Relaxed structures: Pt2Si

The amount of Sb in Pt2Si was varied, by putting it in place of one Pt atom in cells of 24, 12 and 6 atoms. In each cell the atoms and the lattice relaxed.

Pt2Si (I4/mmm), relaxed in LDA (GPAW):
{"group": "I4/mmm", "cell": {"a": 3.904, "c": 5.922}, "sites": [["Pt", "4d", 0, 0.5, 0.25], ["Si", "2a", 0, 0, 0]]}

Pt2Si (I4/mmm), relaxed in OFR2 (VASP):
{"group": "I4/mmm", "cell": {"a": 3.932, "c": 5.961}, "sites": [["Pt", "4d", 0, 0.5, 0.25], ["Si", "2a", 0, 0, 0]]}

Pt2Si (I4/mmm), relaxed in r2SCAN+SOC (our DFT code):
{"group": "I4/mmm", "cell": {"a": 3.944, "c": 5.945}, "sites": [["Pt", "4d", 0, 0.5, 0.25], ["Si", "2a", 0, 0, 0]]}

Pt2Si (I4/mmm), relaxed in HSE12s (our DFT code):
{"group": "I4/mmm", "cell": {"a": 3.921, "c": 5.948}, "sites": [["Pt", "4d", 0, 0.5, 0.25], ["Si", "2a", 0, 0, 0]]}

Sb substituting for Pt in Pt2Si (I4/mmm), 6.25% Sb, relaxed in r2SCAN (our DFT code):
{"group": "I-4m2", "cell": {"a": 7.938, "c": 12.108}, "sites": [["Pt", "2a", 0, 0, 0], ["Pt", "2b", 0, 0, 0.5], ["Pt", "2c", 0, 0.5, 0.25], ["Pt", "4e", 0, 0, 0.2554], ["Pt", "4f", 0, 0.5, 0.502], ["Pt", "8g", 0.2489, 0.2489, 0.5], ["Pt", "8h", 0.2491, 0.2509, 0.25], ["Sb", "2d", 0, 0.5, 0.75], ["Si", "8i", 0, 0.2334, 0.8803], ["Si", "8i", 0, 0.2533, 0.3758]]}

Sb substituting for Pt in Pt2Si (I4/mmm), 6.25% Sb, relaxed in PBEsol (our DFT code):
{"group": "I-4m2", "cell": {"a": 7.909, "c": 12.079}, "sites": [["Pt", "2a", 0, 0, 0], ["Pt", "2b", 0, 0, 0.5], ["Pt", "2c", 0, 0.5, 0.25], ["Pt", "4e", 0, 0, 0.2561], ["Pt", "4f", 0, 0.5, 0.5025], ["Pt", "8g", 0.249, 0.249, 0.5], ["Pt", "8h", 0.2488, 0.2512, 0.25], ["Sb", "2d", 0, 0.5, 0.75], ["Si", "8i", 0, 0.2329, 0.8799], ["Si", "8i", 0, 0.2536, 0.376]]}

Sb substituting for Pt in Pt2Si (I4/mmm), 6.25% Sb, relaxed in OFR2 (VASP):
{"group": "I-4m2", "cell": {"a": 7.914, "c": 12.113}, "sites": [["Pt", "2a", 0, 0, 0], ["Pt", "2b", 0, 0, 0.5], ["Pt", "2c", 0, 0.5, 0.25], ["Pt", "4e", 0, 0, 0.2561], ["Pt", "4f", 0, 0.5, 0.5027], ["Pt", "8g", 0.2489, 0.2489, 0.5], ["Pt", "8h", 0.2489, 0.2511, 0.25], ["Sb", "2d", 0, 0.5, 0.75], ["Si", "8i", 0, 0.2329, 0.8799], ["Si", "8i", 0, 0.2537, 0.3761]]}

Sb substituting for Pt in Pt2Si (I4/mmm), 6.25% Sb, relaxed in r2SCAN+SOC (our DFT code):
{"group": "I-4m2", "cell": {"a": 7.939, "c": 12.075}, "sites": [["Pt", "2a", 0, 0, 0], ["Pt", "2b", 0, 0, 0.5], ["Pt", "2c", 0, 0.5, 0.25], ["Pt", "4e", 0, 0, 0.2552], ["Pt", "4f", 0, 0.5, 0.5019], ["Pt", "8g", 0.2489, 0.2489, 0.5], ["Pt", "8h", 0.2492, 0.2508, 0.25], ["Sb", "2d", 0, 0.5, 0.75], ["Si", "8i", 0, 0.2336, 0.8803], ["Si", "8i", 0, 0.2531, 0.3756]]}

Sb substituting for Pt in Pt2Si (I4/mmm), 6.25% Sb, relaxed in HSE06 (our DFT code):
{"group": "I-4m2", "cell": {"a": 7.897, "c": 12.15}, "sites": [["Pt", "2a", 0, 0, 0], ["Pt", "2b", 0, 0, 0.5], ["Pt", "2c", 0, 0.5, 0.25], ["Pt", "4e", 0, 0, 0.2564], ["Pt", "4f", 0, 0.5, 0.5028], ["Pt", "8g", 0.2492, 0.2492, 0.5], ["Pt", "8h", 0.2492, 0.2508, 0.25], ["Sb", "2d", 0, 0.5, 0.75], ["Si", "8i", 0, 0.2322, 0.8802], ["Si", "8i", 0, 0.2539, 0.3762]]}

Sb substituting for Pt in Pt2Si (I4/mmm), 6.25% Sb, relaxed in HSE12s (our DFT code):
{"group": "I-4m2", "cell": {"a": 7.881, "c": 12.131}, "sites": [["Pt", "2a", 0, 0, 0], ["Pt", "2b", 0, 0, 0.5], ["Pt", "2c", 0, 0.5, 0.25], ["Pt", "4e", 0, 0, 0.2562], ["Pt", "4f", 0, 0.5, 0.5025], ["Pt", "8g", 0.2492, 0.2492, 0.5], ["Pt", "8h", 0.2492, 0.2508, 0.25], ["Sb", "2d", 0, 0.5, 0.75], ["Si", "8i", 0, 0.2323, 0.8803], ["Si", "8i", 0, 0.2538, 0.3762]]}

Sb substituting for Pt in Pt2Si (I4/mmm), 12.5% Sb, relaxed in r2SCAN (our DFT code):
{"group": "I-42m", "cell": {"a": 5.591, "c": 12.583}, "sites": [["Pt", "2a", 0, 0, 0], ["Pt", "4c", 0, 0.5, 0], ["Pt", "4d", 0, 0.5, 0.25], ["Pt", "4e", 0, 0, 0.2689], ["Sb", "2b", 0, 0, 0.5], ["Si", "8i", 0.2192, 0.2192, 0.8652]]}

Sb substituting for Pt in Pt2Si (I4/mmm), 12.5% Sb, relaxed in PBEsol (our DFT code):
{"group": "I-42m", "cell": {"a": 5.559, "c": 12.606}, "sites": [["Pt", "2a", 0, 0, 0], ["Pt", "4c", 0, 0.5, 0], ["Pt", "4d", 0, 0.5, 0.25], ["Pt", "4e", 0, 0, 0.2705], ["Sb", "2b", 0, 0, 0.5], ["Si", "8i", 0.2176, 0.2176, 0.8649]]}

Sb substituting for Pt in Pt2Si (I4/mmm), 12.5% Sb, relaxed in OFR2 (VASP):
{"group": "I-42m", "cell": {"a": 5.563, "c": 12.642}, "sites": [["Pt", "2a", 0, 0, 0], ["Pt", "4c", 0, 0.5, 0], ["Pt", "4d", 0, 0.5, 0.25], ["Pt", "4e", 0, 0, 0.2709], ["Sb", "2b", 0, 0, 0.5], ["Si", "8i", 0.2173, 0.2173, 0.8648]]}

Sb substituting for Pt in Pt2Si (I4/mmm), 12.5% Sb, relaxed in r2SCAN+SOC (our DFT code):
{"group": "I-42m", "cell": {"a": 5.587, "c": 12.571}, "sites": [["Pt", "2a", 0, 0, 0], ["Pt", "4c", 0, 0.5, 0], ["Pt", "4d", 0, 0.5, 0.25], ["Pt", "4e", 0, 0, 0.2696], ["Sb", "2b", 0, 0, 0.5], ["Si", "8i", 0.2188, 0.2188, 0.8651]]}

Sb substituting for Pt in Pt2Si (I4/mmm), 12.5% Sb, relaxed in HSE06 (our DFT code):
{"group": "I-42m", "cell": {"a": 5.554, "c": 12.673}, "sites": [["Pt", "2a", 0, 0, 0], ["Pt", "4c", 0, 0.5, 0], ["Pt", "4d", 0, 0.5, 0.25], ["Pt", "4e", 0, 0, 0.271], ["Sb", "2b", 0, 0, 0.5], ["Si", "8i", 0.2162, 0.2162, 0.8645]]}

Sb substituting for Pt in Pt2Si (I4/mmm), 12.5% Sb, relaxed in HSE12s (our DFT code):
{"group": "I-42m", "cell": {"a": 5.544, "c": 12.649}, "sites": [["Pt", "2a", 0, 0, 0], ["Pt", "4c", 0, 0.5, 0], ["Pt", "4d", 0, 0.5, 0.25], ["Pt", "4e", 0, 0, 0.2712], ["Sb", "2b", 0, 0, 0.5], ["Si", "8i", 0.2158, 0.2158, 0.8644]]}

Sb substituting for Pt in Pt2Si (I4/mmm), 25% Sb, relaxed in r2SCAN (our DFT code):
6
Lattice="0 4.0339 0 4.0339 0 0 0 0 -6.4594" pbc="T T T"
Pt 2.017 0 -4.845
Sb 0 2.017 -4.845
Si 2.017 2.017 -3.002
Pt 2.017 0 -1.615
Pt 0 2.017 -1.615
Si 0 0 -0.227

Sb substituting for Pt in Pt2Si (I4/mmm), 25% Sb, relaxed in PBEsol (our DFT code):
6
Lattice="0 4.0233 0 4.0233 0 0 0 0 -6.4182" pbc="T T T"
Pt 2.012 0 -4.814
Sb 0 2.012 -4.814
Si 2.012 2.012 -2.989
Pt 2.012 0 -1.605
Pt 0 2.012 -1.605
Si 0 0 -0.22

Sb substituting for Pt in Pt2Si (I4/mmm), 25% Sb, relaxed in LDA (GPAW):
6
Lattice="0 3.9909 0 3.9909 0 0 0 0 -6.4094" pbc="T T T"
Pt 1.995 0 -4.807
Sb 0 1.995 -4.807
Si 1.995 1.995 -2.988
Pt 1.995 0 -1.602
Pt 0 1.995 -1.602
Si 0 0 -0.217

Sb substituting for Pt in Pt2Si (I4/mmm), 25% Sb, relaxed in OFR2 (VASP):
6
Lattice="0 4.0128 0 4.0128 0 0 0 0 -6.4892" pbc="T T T"
Pt 2.006 0 -4.867
Sb 0 2.006 -4.867
Si 2.006 2.006 -3.021
Pt 2.006 0 -1.622
Pt 0 2.006 -1.622
Si 0 0 -0.224

Sb substituting for Pt in Pt2Si (I4/mmm), 25% Sb, relaxed in r2SCAN+SOC (our DFT code):
6
Lattice="0 4.027 0 4.027 0 0 0 0 -6.4719" pbc="T T T"
Pt 2.014 0 -4.854
Sb 0 2.014 -4.854
Si 2.014 2.014 -3.005
Pt 2.014 0 -1.618
Pt 0 2.014 -1.618
Si 0 0 -0.231

Sb substituting for Pt in Pt2Si (I4/mmm), 25% Sb, relaxed in HSE06 (our DFT code):
6
Lattice="0 4.0224 0 4.0224 0 0 0 0 -6.4437" pbc="T T T"
Pt 2.011 0 -4.833
Sb 0 2.011 -4.833
Si 2.011 2.011 -3.002
Pt 2.011 0 -1.611
Pt 0 2.011 -1.611
Si 0 0 -0.22

Sb substituting for Pt in Pt2Si (I4/mmm), 25% Sb, relaxed in HSE12s (our DFT code):
6
Lattice="0 4.0172 0 4.0172 0 0 0 0 -6.4289" pbc="T T T"
Pt 2.009 0 -4.822
Sb 0 2.009 -4.822
Si 2.009 2.009 -2.993
Pt 2.009 0 -1.607
Pt 0 2.009 -1.607
Si 0 0 -0.221
